Relaxed structures: Al6PAs5

In Al6PAs5, every Al atom was replaced by Ga or In. Each began in the structure of Al6PAs5, and the atoms and the lattice relaxed within its symmetry.

Al6PAs5 (P3m1), relaxed in PBEsol (VASP):
{"group": "P3m1", "cell": {"a": 3.993, "c": 19.551}, "sites": [["Al", "1a", 0, 0, 0.5041], ["Al", "1a", 0, 0, 0.9992], ["Al", "1b", "1/3", "2/3", 0.1675], ["Al", "1b", "1/3", "2/3", 0.6626], ["Al", "1c", "2/3", "1/3", 0.3357], ["Al", "1c", "2/3", "1/3", 0.8309], ["As", "1a", 0, 0, 0.3783], ["As", "1a", 0, 0, 0.8735], ["As", "1b", "1/3", "2/3", 0.0417], ["As", "1c", "2/3", "1/3", 0.21], ["As", "1c", "2/3", "1/3", 0.7053], ["P", "1b", "1/3", "2/3", 0.5412]]}

Al6PAs5 (P3m1), relaxed in r2SCAN (GPAW):
{"group": "P3m1", "cell": {"a": 3.995, "c": 19.564}, "sites": [["Al", "1a", 0, 0, 0.5038], ["Al", "1a", 0, 0, 0.9992], ["Al", "1b", "1/3", "2/3", 0.1674], ["Al", "1b", "1/3", "2/3", 0.6629], ["Al", "1c", "2/3", "1/3", 0.3356], ["Al", "1c", "2/3", "1/3", 0.8311], ["As", "1a", 0, 0, 0.378], ["As", "1a", 0, 0, 0.8736], ["As", "1b", "1/3", "2/3", 0.0417], ["As", "1c", "2/3", "1/3", 0.2099], ["As", "1c", "2/3", "1/3", 0.7055], ["P", "1b", "1/3", "2/3", 0.5414]]}

Ga6PAs5 (P3m1), relaxed in PBEsol (VASP):
{"group": "P3m1", "cell": {"a": 3.978, "c": 19.465}, "sites": [["As", "1a", 0, 0, 0.3781], ["As", "1a", 0, 0, 0.8734], ["As", "1b", "1/3", "2/3", 0.0417], ["As", "1c", "2/3", "1/3", 0.2099], ["As", "1c", "2/3", "1/3", 0.7053], ["Ga", "1a", 0, 0, 0.5041], ["Ga", "1a", 0, 0, 0.9992], ["Ga", "1b", "1/3", "2/3", 0.1675], ["Ga", "1b", "1/3", "2/3", 0.6626], ["Ga", "1c", "2/3", "1/3", 0.3357], ["Ga", "1c", "2/3", "1/3", 0.8309], ["P", "1b", "1/3", "2/3", 0.5415]]}

Ga6PAs5 (P3m1), relaxed in r2SCAN (GPAW):
{"group": "P3m1", "cell": {"a": 3.993, "c": 19.544}, "sites": [["As", "1a", 0, 0, 0.3778], ["As", "1a", 0, 0, 0.8736], ["As", "1b", "1/3", "2/3", 0.0417], ["As", "1c", "2/3", "1/3", 0.2098], ["As", "1c", "2/3", "1/3", 0.7056], ["Ga", "1a", 0, 0, 0.5036], ["Ga", "1a", 0, 0, 0.9993], ["Ga", "1b", "1/3", "2/3", 0.1674], ["Ga", "1b", "1/3", "2/3", 0.6631], ["Ga", "1c", "2/3", "1/3", 0.3354], ["Ga", "1c", "2/3", "1/3", 0.8312], ["P", "1b", "1/3", "2/3", 0.5416]]}

Ga6PAs5 (P3m1), held on the lattice of Al6PAs5, relaxed in PBEsol (VASP):
{"group": "P3m1", "cell": {"a": 3.993, "c": 19.551}, "sites": [["As", "1a", 0, 0, 0.3782], ["As", "1a", 0, 0, 0.8734], ["As", "1b", "1/3", "2/3", 0.0417], ["As", "1c", "2/3", "1/3", 0.2099], ["As", "1c", "2/3", "1/3", 0.7053], ["Ga", "1a", 0, 0, 0.5041], ["Ga", "1a", 0, 0, 0.9992], ["Ga", "1b", "1/3", "2/3", 0.1674], ["Ga", "1b", "1/3", "2/3", 0.6626], ["Ga", "1c", "2/3", "1/3", 0.3357], ["Ga", "1c", "2/3", "1/3", 0.8309], ["P", "1b", "1/3", "2/3", 0.5416]]}
